Relaxed structures: In2Ga2AlP5

Films of In2Ga2AlP5 with (010) faces were cut to different thicknesses. Each has the bulk's composition, and bare surfaces. Indices refer to the conventional cell of the ordered crystal (Cm). The in-plane lattice was held at the bulk's, and all atoms relaxed.

The (010) surface of In2Ga2AlP5 (Cm), 4.0 Å film, relaxed in r2SCAN:
20
Lattice="11.9813 -0.0095 0 -2.7215 9.3811 0 0 0 14.9839" pbc="T T F"
P 4.024 7.003 6.076
P 2.741 3.023 6.151
P 8.296 1.49 6.346
P -1.157 8.782 6.383
P 9.572 5.116 6.593
In 4.386 4.71 7.02
Ga 3.139 0.951 7.102
In 5.701 8.498 7.173
Ga -0.849 6.691 7.33
Al 9.765 2.941 7.408
Al 2.414 7.637 7.576
Ga 6.503 1.995 7.654
In 1.071 3.812 7.811
Ga 7.769 5.637 7.882
In 11.738 0.015 7.964
P 4.943 0.43 8.391
P 6.194 4.087 8.601
P 0.945 6.185 8.638
P 7.371 7.708 8.833
P -0.606 2.317 8.908

The (010) surface of In2Ga2AlP5 (Cm), 4.0 Å film, relaxed in PBEsol:
20
Lattice="11.925 0.0045 0 -2.6978 9.3545 0 0 0 14.9839" pbc="T T F"
P 4.014 6.985 6.065
P 2.737 3.02 6.153
P 8.255 1.49 6.318
P -1.131 8.762 6.368
P 9.541 5.113 6.55
In 4.367 4.708 7.043
Ga 3.131 0.954 7.128
In 5.673 8.485 7.179
Ga -0.838 6.672 7.333
Al 9.712 2.945 7.409
Al 2.401 7.62 7.575
Ga 6.474 1.997 7.65
In 1.06 3.805 7.805
In 11.678 0.033 7.941
Ga 7.744 5.634 7.856
P 4.928 0.433 8.434
P 6.181 4.087 8.616
P 0.944 6.165 8.666
P 7.35 7.699 8.831
P -0.6 2.306 8.919

The (010) surface of In2Ga2AlP5 (Cm), 6.0 Å film, relaxed in r2SCAN:
30
Lattice="11.9813 -0.0095 0 -2.7215 9.3811 0 0 0 16.9678" pbc="T T F"
P 2.642 3.052 6.205
P -1.208 8.834 6.244
P 7.927 1.596 6.336
P 3.74 7.078 6.318
P 9.348 5.206 6.377
In 4.441 4.71 6.756
In 5.704 8.558 6.768
Ga 3.211 0.911 6.872
Al 9.712 2.968 6.892
Ga -0.861 6.635 6.891
P 4.88 0.432 8.484
Ga 6.852 1.864 8.484
P 11.311 2.286 8.484
In 1.507 3.63 8.484
P 6.245 4.153 8.484
Ga 8.211 5.52 8.484
P 0.801 6.114 8.484
Al 2.771 7.481 8.484
P 7.44 7.776 8.484
In -2.474 9.26 8.484
Ga 3.211 0.911 10.095
Al 9.712 2.968 10.076
Ga -0.861 6.635 10.077
In 4.441 4.71 10.211
In 5.704 8.558 10.2
P 7.927 1.596 10.632
P 9.348 5.206 10.591
P 3.74 7.078 10.65
P -1.208 8.834 10.724
P 2.642 3.052 10.762

The (010) surface of In2Ga2AlP5 (Cm), 6.0 Å film, relaxed in PBEsol:
30
Lattice="11.925 0.0045 0 -2.6978 9.3545 0 0 0 16.9678" pbc="T T F"
P 2.623 3.053 6.2
P -1.201 8.817 6.237
P 7.876 1.602 6.327
P 3.725 7.068 6.307
P 9.297 5.211 6.367
In 4.418 4.705 6.777
In 5.683 8.546 6.788
Ga 3.195 0.914 6.886
Al 9.664 2.972 6.911
Ga -0.852 6.619 6.903
P 4.87 0.433 8.484
Ga 6.836 1.859 8.484
P -0.644 2.278 8.484
In 1.522 3.618 8.484
P 6.228 4.147 8.484
Ga 8.195 5.507 8.484
P 0.816 6.094 8.484
Al 2.788 7.459 8.484
P 7.423 7.763 8.484
In -2.432 9.223 8.484
Ga 3.195 0.914 10.082
Al 9.664 2.972 10.057
Ga -0.852 6.619 10.065
In 4.418 4.705 10.191
In 5.683 8.546 10.18
P 7.876 1.602 10.641
P 9.297 5.211 10.601
P 3.725 7.068 10.661
P -1.201 8.817 10.731
P 2.623 3.053 10.768

The (010) surface of In2Ga2AlP5 (Cm), 7.9 Å film, relaxed in r2SCAN:
40
Lattice="11.9813 -0.0095 0 -2.7215 9.3811 0 0 0 18.9516" pbc="T T F"
P 2.651 3.057 6.174
P -1.191 8.835 6.211
P 7.92 1.588 6.332
P 3.717 7.075 6.292
P 9.353 5.205 6.389
In 4.397 4.727 6.861
In 5.64 8.562 6.879
Ga 3.167 0.933 6.952
Al 9.65 2.984 7.012
Ga -0.905 6.665 6.993
In 1.408 3.688 8.32
In -2.564 9.317 8.313
Ga 6.765 1.862 8.382
Ga 8.144 5.54 8.396
Al 2.678 7.507 8.368
P 4.817 0.451 8.533
P 6.21 4.16 8.511
P 7.402 7.782 8.495
P 11.253 2.317 8.557
P 0.727 6.151 8.563
P 8.078 1.455 10.389
P 9.447 5.136 10.418
P 3.901 7.013 10.395
P -1.142 8.855 10.441
P 2.772 3.096 10.456
Ga 3.514 0.854 10.556
Al 10.029 2.812 10.584
In 4.787 4.622 10.639
Ga -0.587 6.558 10.57
In 6.038 8.374 10.632
Al 2.298 7.679 11.94
Ga 6.446 1.97 11.958
Ga 7.797 5.619 12
In 11.748 0.032 12.09
In 1.01 3.876 12.072
P 4.724 0.519 12.563
P 0.568 6.283 12.62
P 11.068 2.38 12.66
P 6.16 4.139 12.74
P 7.281 7.743 12.778

The (010) surface of In2Ga2AlP5 (Cm), 7.9 Å film, relaxed in PBEsol:
40
Lattice="11.925 0.0045 0 -2.6978 9.3545 0 0 0 18.9516" pbc="T T F"
P 2.636 3.057 6.176
P -1.181 8.817 6.207
P 7.871 1.594 6.325
P 3.706 7.064 6.278
P 9.307 5.208 6.373
In 4.371 4.725 6.89
In 5.615 8.551 6.905
Ga 3.148 0.937 6.977
Al 9.595 2.991 7.041
Ga -0.899 6.649 7.009
In 1.414 3.68 8.327
In -2.532 9.286 8.315
Ga 6.74 1.86 8.385
Ga 8.12 5.532 8.391
Al 2.686 7.488 8.365
P 6.19 4.154 8.519
P 7.383 7.771 8.5
P 4.802 0.453 8.55
P 11.216 2.318 8.568
P 0.737 6.133 8.572
P 8.049 1.458 10.379
P 9.415 5.132 10.402
P 3.905 6.993 10.383
P -1.121 8.829 10.433
P 2.769 3.091 10.451
Ga 3.506 0.852 10.561
Al 9.997 2.813 10.586
In 4.779 4.611 10.636
Ga -0.572 6.535 10.567
In 6.027 8.36 10.624
Ga 6.412 1.974 11.943
Al 2.284 7.666 11.91
In 1.001 3.872 12.046
Ga 7.761 5.617 11.975
In 11.682 0.049 12.061
P 4.693 0.528 12.579
P 0.56 6.269 12.627
P 11.018 2.389 12.674
P 6.131 4.142 12.745
P 7.249 7.737 12.776
